Relaxed structures: In4AsSb3

In In4AsSb3, every As atom was replaced by N or P. Each began in the structure of In4AsSb3, and the atoms and the lattice relaxed within its symmetry.

In4AsSb3 (P-4m2), relaxed in PBEsol (VASP):
{"group": "P-4m2", "cell": {"a": 4.537, "c": 12.816}, "sites": [["As", "1d", 0, 0, 0.5], ["In", "2g", 0, 0.5, 0.1294], ["In", "2g", 0, 0.5, 0.6125], ["Sb", "1a", 0, 0, 0], ["Sb", "2f", 0.5, 0.5, 0.2583]]}

In4AsSb3 (P-4m2), relaxed in WC (SIESTA):
{"group": "P-4m2", "cell": {"a": 4.554, "c": 12.864}, "sites": [["As", "1d", 0, 0, 0.5], ["In", "2g", 0, 0.5, 0.1293], ["In", "2g", 0, 0.5, 0.6127], ["Sb", "1a", 0, 0, 0], ["Sb", "2f", 0.5, 0.5, 0.2583]]}

In4NSb3 (P-4m2), relaxed in PBEsol (VASP):
{"group": "P-4m2", "cell": {"a": 4.332, "c": 12.219}, "sites": [["In", "2g", 0, 0.5, 0.1432], ["In", "2g", 0, 0.5, 0.5719], ["N", "1d", 0, 0, 0.5], ["Sb", "1a", 0, 0, 0], ["Sb", "2f", 0.5, 0.5, 0.2835]]}

In4NSb3 (P-4m2), relaxed in WC (SIESTA):
{"group": "P-4m2", "cell": {"a": 4.356, "c": 12.277}, "sites": [["In", "2g", 0, 0.5, 0.1427], ["In", "2g", 0, 0.5, 0.5734], ["N", "1d", 0, 0, 0.5], ["Sb", "1a", 0, 0, 0], ["Sb", "2f", 0.5, 0.5, 0.2829]]}

In4PSb3 (P-4m2), relaxed in WC (SIESTA):
{"group": "P-4m2", "cell": {"a": 4.513, "c": 12.77}, "sites": [["In", "2g", 0, 0.5, 0.1315], ["In", "2g", 0, 0.5, 0.6066], ["P", "1d", 0, 0, 0.5], ["Sb", "1a", 0, 0, 0], ["Sb", "2f", 0.5, 0.5, 0.2624]]}

In4PSb3 (P-4m2), held on the lattice of In4AsSb3, relaxed in PBEsol (VASP):
{"group": "P-4m2", "cell": {"a": 4.544, "c": 12.786}, "sites": [["In", "2g", 0, 0.5, 0.1315], ["In", "2g", 0, 0.5, 0.6065], ["P", "1d", 0, 0, 0.5], ["Sb", "1a", 0, 0, 0], ["Sb", "2f", 0.5, 0.5, 0.2624]]}

In4PSb3 (P-4m2), held on the lattice of In4AsSb3, relaxed in WC (SIESTA):
{"group": "P-4m2", "cell": {"a": 4.56, "c": 12.838}, "sites": [["In", "2g", 0, 0.5, 0.1314], ["In", "2g", 0, 0.5, 0.6068], ["P", "1d", 0, 0, 0.5], ["Sb", "1a", 0, 0, 0], ["Sb", "2f", 0.5, 0.5, 0.2623]]}
